Computed properties of PbSiGe2 (F-43m)

This crystal was derived from PbSiGe2 (P-4m2; itself made from SiGe by substitution) by rearranging the Si and Pb atoms into a pattern of space group Imm2.

Method
PBE: plane-wave DFT (GPAW), gave the structure
PET-OMAD-S: machine-learned potential, relaxed for itself

Computing times, on virtual CPUs of a shared server
Method | k-points | One run
PBE (GPAW) | 5×5×5 | 4.4 min on 2 CPUs
r2SCAN (VASP) | 5×5×5 | not given
PET-OMAD-S | n/a | under 1 s on 1 CPU
One run is the wall time to compute the 16-atom cell from scratch, at fixed geometry with those k-points, plus any analysis of its bands, orbitals and charges, which differs between methods.

The density of states is a broadened average over interpolated bands, and can be 20% or more from the value at the Fermi level itself.

Structure
The crystal is cubic, F-43m (No. 216), with a = 12.042 Å. Its sites are Si 16e (0.1236, 0.1236, 0.3764); Pb 16e (0.1234, 0.1234, 0.8766); Ge 4c (1/4, 1/4, 1/4), 24f (0, 0, 0.2680), 4d (1/4, 1/4, 3/4).

Properties
Property | Method and value
Formation energy (eV/atom) | PBE gives 0.226, PET-OMAD-S gives 0.232
Volume per atom (Å³) | PBE gives 27.28, PET-OMAD-S gives 26.07
Density of states within 0.4 eV of E_F (states/eV per atom) | PBE gives 0.17

It has no band gap in PBE, and the states at the Fermi level are mainly Ge p and Pb p.

Stability
At 0 K, local-orbital PBE in the program CP2K finds no imaginary vibration at the zone centre, though PET-OMAD-S finds a vibration that is very soft or unstable. In PBE another ordering, of space group P-4m2, lies 18 meV/atom lower.